Relaxed structures: Nb2Mo3Si10

One point defect at a time was put into Nb2Mo3Si10: Mo-on-Nb antisite; Si-on-Mo antisite (site 1 of 2). The perfect cell has 45 atoms. Its lattice was held, and the atoms relaxed.

Nb2Mo3Si10 (Fmmm), relaxed in PBEsol:
{"group": "Fmmm", "cell": {"a": 4.557, "b": 7.959, "c": 22.732}, "sites": [["Mo", "4a", 0, 0, 0], ["Mo", "8i", 0, 0, 0.4014], ["Nb", "8i", 0, 0, 0.1996], ["Si", "8h", 0, 0.1652, 0.5], ["Si", "16m", 0, 0.1659, 0.099], ["Si", "16m", 0, 0.1667, 0.3011]]}

A neutral Mo-on-Nb antisite in Nb2Mo3Si10 (Fmmm), 45-atom cell, relaxed in r2SCAN:
{"group": "Fmm2", "cell": {"a": 7.961, "b": 13.733, "c": 22.825}, "sites": [["Mo", "4a", 0, 0, 0.0003], ["Mo", "4a", 0, 0, 0.1988], ["Mo", "4a", 0, 0, 0.401], ["Mo", "4a", 0, 0, 0.599], ["Mo", "8c", 0, 0.1664, 0.9016], ["Mo", "8c", 0, 0.1665, 0.0987], ["Mo", "8c", 0, 0.1665, 0.5001], ["Nb", "4a", 0, 0, 0.8002], ["Nb", "8c", 0, 0.1667, 0.3004], ["Nb", "8c", 0, 0.1669, 0.6996], ["Si", "8d", 0.1647, 0, 0.0997], ["Si", "8d", 0.1648, 0, 0.4999], ["Si", "8d", 0.1656, 0, 0.2999], ["Si", "8d", 0.1657, 0, 0.9011], ["Si", "8d", 0.1676, 0, 0.699], ["Si", "16e", 0.165, 0.1666, 0.0001], ["Si", "16e", 0.1653, 0.1647, 0.1988], ["Si", "16e", 0.1656, 0.1669, 0.401], ["Si", "16e", 0.1658, 0.1667, 0.5989], ["Si", "16e", 0.1667, 0.1668, 0.8014]]}

A neutral Mo-on-Nb antisite in Nb2Mo3Si10 (Fmmm), 45-atom cell, relaxed in PBEsol:
{"group": "Fmm2", "cell": {"a": 7.959, "b": 13.671, "c": 22.732}, "sites": [["Mo", "4a", 0, 0, 0.0003], ["Mo", "4a", 0, 0, 0.1988], ["Mo", "4a", 0, 0, 0.401], ["Mo", "4a", 0, 0, 0.599], ["Mo", "8c", 0, 0.1664, 0.0987], ["Mo", "8c", 0, 0.1665, 0.9016], ["Mo", "8c", 0, 0.1665, 0.5001], ["Nb", "4a", 0, 0, 0.8002], ["Nb", "8c", 0, 0.1667, 0.3004], ["Nb", "8c", 0, 0.1669, 0.6995], ["Si", "8d", 0.1649, 0, 0.0998], ["Si", "8d", 0.165, 0, 0.4999], ["Si", "8d", 0.1658, 0, 0.901], ["Si", "8d", 0.1658, 0, 0.2999], ["Si", "8d", 0.1676, 0, 0.6991], ["Si", "16e", 0.1652, 0.1666, 0.0001], ["Si", "16e", 0.1655, 0.1649, 0.1989], ["Si", "16e", 0.1657, 0.1669, 0.4009], ["Si", "16e", 0.1659, 0.1667, 0.599], ["Si", "16e", 0.1667, 0.1667, 0.8012]]}

A neutral Si-on-Mo antisite (site 1 of 2) in Nb2Mo3Si10 (Fmmm), 45-atom cell, relaxed in r2SCAN:
{"group": "Fmm2", "cell": {"a": 7.961, "b": 13.733, "c": 22.825}, "sites": [["Mo", "4a", 0, 0, 0.5988], ["Mo", "4a", 0, 0, 0.9998], ["Mo", "8c", 0, 0.165, 0.9029], ["Mo", "8c", 0, 0.1672, 0.0985], ["Mo", "8c", 0, 0.168, 0.5016], ["Nb", "4a", 0, 0, 0.1976], ["Nb", "4a", 0, 0, 0.8014], ["Nb", "8c", 0, 0.1623, 0.304], ["Nb", "8c", 0, 0.1678, 0.7008], ["Si", "4a", 0, 0, 0.3801], ["Si", "8d", 0.1601, 0, 0.5006], ["Si", "8d", 0.1603, 0, 0.9017], ["Si", "8d", 0.1635, 0, 0.6976], ["Si", "8d", 0.1663, 0, 0.098], ["Si", "8d", 0.1772, 0, 0.2916], ["Si", "16e", 0.1645, 0.1711, 0.4039], ["Si", "16e", 0.1655, 0.1668, 0.6004], ["Si", "16e", 0.1656, 0.1684, 0.8018], ["Si", "16e", 0.1666, 0.167, 0.199], ["Si", "16e", 0.1669, 0.1662, 0.0018]]}

A neutral Si-on-Mo antisite (site 1 of 2) in Nb2Mo3Si10 (Fmmm), 45-atom cell, relaxed in PBEsol:
{"group": "Fmm2", "cell": {"a": 7.959, "b": 13.671, "c": 22.732}, "sites": [["Mo", "4a", 0, 0, 0.5987], ["Mo", "4a", 0, 0, 0.9998], ["Mo", "8c", 0, 0.1652, 0.9029], ["Mo", "8c", 0, 0.1673, 0.0986], ["Mo", "8c", 0, 0.168, 0.5015], ["Nb", "4a", 0, 0, 0.1976], ["Nb", "4a", 0, 0, 0.8012], ["Nb", "8c", 0, 0.1624, 0.304], ["Nb", "8c", 0, 0.1679, 0.7008], ["Si", "4a", 0, 0, 0.3815], ["Si", "8d", 0.1605, 0, 0.9014], ["Si", "8d", 0.1606, 0, 0.5], ["Si", "8d", 0.1635, 0, 0.6975], ["Si", "8d", 0.1663, 0, 0.098], ["Si", "8d", 0.1771, 0, 0.2919], ["Si", "16e", 0.1651, 0.1708, 0.4037], ["Si", "16e", 0.1655, 0.1668, 0.6004], ["Si", "16e", 0.1657, 0.1684, 0.8018], ["Si", "16e", 0.1667, 0.1668, 0.1993], ["Si", "16e", 0.1669, 0.1662, 0.0018]]}
